Computed properties of MnSSe (P2/m)

MnSSe was modelled from CrSSe (P2/m; itself made from CrS2 by substitution) by replacing Cr by Mn.

Method
Structure relaxed by rev-vdW-DF2 in the program VASP. Also run on that structure: TPSS (VASP) and LDA (Quantum ESPRESSO).

Computing times, on virtual CPUs of a shared server
Method | k-points | One run
rev-vdW-DF2 (VASP) | 7×11×6 | not given
LDA (Quantum ESPRESSO) | 7×11×6 | 4.4 min on 4 CPUs
TPSS (VASP) | 7×11×6 | not given
One run is the wall time to compute the 6-atom cell from scratch, at fixed geometry with those k-points, plus any analysis of its bands, orbitals and charges, which differs between methods.

The formation energy's elemental references include antiferromagnetic fcc Mn and the S8 molecule. The density of states is a broadened average over interpolated bands, and can be 20% or more from the value at the Fermi level itself. The spins were started parallel, and another order may lie lower.

Structure
{"space_group": "P2/m (No. 10)", "abc_angstrom": [5.636, 3.345, 5.886], "angles": [90, 90.63, 90], "sites": [["S", "2m", 0.2245, 0, 0.6722], ["Mn", "1a", 0, 0, 0], ["Mn", "1f", 0, 0.5, 0.5], ["Se", "2n", 0.266, 0.5, 0.1712]]}

Properties
Property | rev-vdW-DF2 | TPSS | LDA
Formation energy (eV/atom) | −0.574 | n/a | n/a
Spin moment per atom (μB) | 0.90 | 0.94 | 0.87
Volume per atom (Å³) | 18.49 | n/a | n/a
Density of states at E_F (states/eV per atom) | 0.54 | 0.41 | 0.61

It has no band gap in rev-vdW-DF2, and the states at the Fermi level are mainly Mn d.